Relaxed structures: SnSi4C5

In SnSi4C5, every Sn atom was replaced by Ti, Ge or Pb. Each began in the structure of SnSi4C5, and the atoms and the lattice relaxed within its symmetry.

GeSi4C5 (I-4), held on the lattice of SnSi4C5, relaxed in r2SCAN (VASP):
{"group": "I-4", "cell": {"a": 7.083, "c": 4.496}, "sites": [["C", "2c", 0, 0.5, 0.25], ["C", "8g", 0.1041, 0.7934, 0.7607], ["Ge", "2b", 0, 0, 0.5], ["Si", "8g", 0.0994, 0.3016, 0.9991]]}
